Relaxed structures: FeAlGe

In FeAlGe, one Ge atom in 9 was replaced by As, Sn or Sb. All runs used one cell of 27 atoms, in which the atoms and the lattice relaxed.

As substituting for Ge in FeAlGe (I4mm), 1 in 9, spin-polarized, relaxed in r2SCAN:
{"group": "I4mm", "cell": {"a": 9.507, "c": 7.818}, "sites": [["Al", "2a", 0, 0, 0.3318], ["Al", "8c", 0.1681, 0.1681, 0.834], ["Al", "8d", 0, 0.3321, 0.3358], ["As", "2a", 0, 0, 0.6521], ["Fe", "2a", 0, 0, 0], ["Fe", "8c", 0.1654, 0.1654, 0.5011], ["Fe", "8d", 0, 0.3326, 0.9993], ["Ge", "8c", 0.1665, 0.1665, 0.1532], ["Ge", "8d", 0, 0.3359, 0.6554]]}

As substituting for Ge in FeAlGe (I4mm), 1 in 9, spin-polarized, relaxed in PBEsol:
{"group": "I4mm", "cell": {"a": 9.444, "c": 7.835}, "sites": [["Al", "2a", 0, 0, 0.3313], ["Al", "8c", 0.1678, 0.1678, 0.8342], ["Al", "8d", 0, 0.3322, 0.3357], ["As", "2a", 0, 0, 0.6509], ["Fe", "2a", 0, 0, 0.0014], ["Fe", "8c", 0.1654, 0.1654, 0.5017], ["Fe", "8d", 0, 0.3326, 0], ["Ge", "8c", 0.1667, 0.1667, 0.1526], ["Ge", "8d", 0, 0.3355, 0.6547]]}

Sn substituting for Ge in FeAlGe (I4mm), 1 in 9, spin-polarized, relaxed in r2SCAN:
{"group": "I4mm", "cell": {"a": 9.537, "c": 7.879}, "sites": [["Al", "2a", 0, 0, 0.3292], ["Al", "8c", 0.172, 0.172, 0.838], ["Al", "8d", 0, 0.3343, 0.3344], ["Fe", "2a", 0, 0, 0.0037], ["Fe", "8c", 0.1699, 0.1699, 0.4967], ["Fe", "8d", 0, 0.3341, 0.0007], ["Ge", "8c", 0.1659, 0.1659, 0.1537], ["Ge", "8d", 0, 0.3335, 0.6531], ["Sn", "2a", 0, 0, 0.6598]]}

Sn substituting for Ge in FeAlGe (I4mm), 1 in 9, spin-polarized, relaxed in PBEsol:
{"group": "I4mm", "cell": {"a": 9.483, "c": 7.889}, "sites": [["Al", "2a", 0, 0, 0.3296], ["Al", "8c", 0.1718, 0.1718, 0.8378], ["Al", "8d", 0, 0.3343, 0.3343], ["Fe", "2a", 0, 0, 0.0037], ["Fe", "8c", 0.1703, 0.1703, 0.4973], ["Fe", "8d", 0, 0.334, 0.0014], ["Ge", "8c", 0.1658, 0.1658, 0.1534], ["Ge", "8d", 0, 0.3337, 0.6525], ["Sn", "2a", 0, 0, 0.659]]}

Sb substituting for Ge in FeAlGe (I4mm), 1 in 9, spin-polarized, relaxed in r2SCAN:
{"group": "I4mm", "cell": {"a": 9.588, "c": 7.853}, "sites": [["Al", "2a", 0, 0, 0.3267], ["Al", "8c", 0.1742, 0.1742, 0.8364], ["Al", "8d", 0, 0.3321, 0.3355], ["Fe", "2a", 0, 0, 0.0008], ["Fe", "8c", 0.1678, 0.1678, 0.4986], ["Fe", "8d", 0, 0.3337, 0.9996], ["Ge", "8c", 0.1654, 0.1654, 0.1522], ["Ge", "8d", 0, 0.3366, 0.6554], ["Sb", "2a", 0, 0, 0.6603]]}

Sb substituting for Ge in FeAlGe (I4mm), 1 in 9, spin-polarized, relaxed in PBEsol:
{"group": "I4mm", "cell": {"a": 9.525, "c": 7.865}, "sites": [["Al", "2a", 0, 0, 0.3269], ["Al", "8c", 0.1741, 0.1741, 0.8364], ["Al", "8d", 0, 0.3322, 0.3354], ["Fe", "2a", 0, 0, 0.0006], ["Fe", "8c", 0.1681, 0.1681, 0.4995], ["Fe", "8d", 0, 0.3337, 0.0003], ["Ge", "8c", 0.1654, 0.1654, 0.1516], ["Ge", "8d", 0, 0.3363, 0.6548], ["Sb", "2a", 0, 0, 0.6599]]}
